Relaxed structures: ZnS

Hydrostatic pressure was applied to ZnS. The atoms and the lattice relaxed at each pressure.

ZnS (F-43m), at 2.5 GPa, relaxed in PBEsol (Quantum ESPRESSO):
{"group": "F-43m", "cell": {"a": 5.3}, "sites": [["S", "4c", 0.25, 0.25, 0.25], ["Zn", "4a", 0, 0, 0]]}

ZnS (F-43m), at 2.5 GPa, relaxed in PBE (VASP):
{"group": "F-43m", "cell": {"a": 5.385}, "sites": [["S", "4c", 0.25, 0.25, 0.25], ["Zn", "4a", 0, 0, 0]]}

ZnS (F-43m), at 2.5 GPa, relaxed in rSCAN (GPAW):
{"group": "F-43m", "cell": {"a": 5.325}, "sites": [["S", "4c", 0.25, 0.25, 0.25], ["Zn", "4a", 0, 0, 0]]}

ZnS (F-43m), at 5 GPa, relaxed in PBEsol (Quantum ESPRESSO):
{"group": "F-43m", "cell": {"a": 5.254}, "sites": [["S", "4c", 0.25, 0.25, 0.25], ["Zn", "4a", 0, 0, 0]]}

ZnS (F-43m), at 5 GPa, relaxed in PBE (VASP):
{"group": "F-43m", "cell": {"a": 5.333}, "sites": [["S", "4c", 0.25, 0.25, 0.25], ["Zn", "4a", 0, 0, 0]]}

ZnS (F-43m), at 5 GPa, relaxed in rSCAN (GPAW):
{"group": "F-43m", "cell": {"a": 5.28}, "sites": [["S", "4c", 0.25, 0.25, 0.25], ["Zn", "4a", 0, 0, 0]]}

ZnS (F-43m), at 7.5 GPa, relaxed in PBE (VASP):
{"group": "F-43m", "cell": {"a": 5.287}, "sites": [["S", "4c", 0.25, 0.25, 0.25], ["Zn", "4a", 0, 0, 0]]}

ZnS (F-43m), at 7.5 GPa, relaxed in rSCAN (GPAW):
{"group": "F-43m", "cell": {"a": 5.239}, "sites": [["S", "4c", 0.25, 0.25, 0.25], ["Zn", "4a", 0, 0, 0]]}

ZnS (F-43m), at 10 GPa, relaxed in PBE (VASP):
{"group": "F-43m", "cell": {"a": 5.246}, "sites": [["S", "4c", 0.25, 0.25, 0.25], ["Zn", "4a", 0, 0, 0]]}

ZnS (F-43m), at 10 GPa, relaxed in rSCAN (GPAW):
{"group": "F-43m", "cell": {"a": 5.202}, "sites": [["S", "4c", 0.25, 0.25, 0.25], ["Zn", "4a", 0, 0, 0]]}
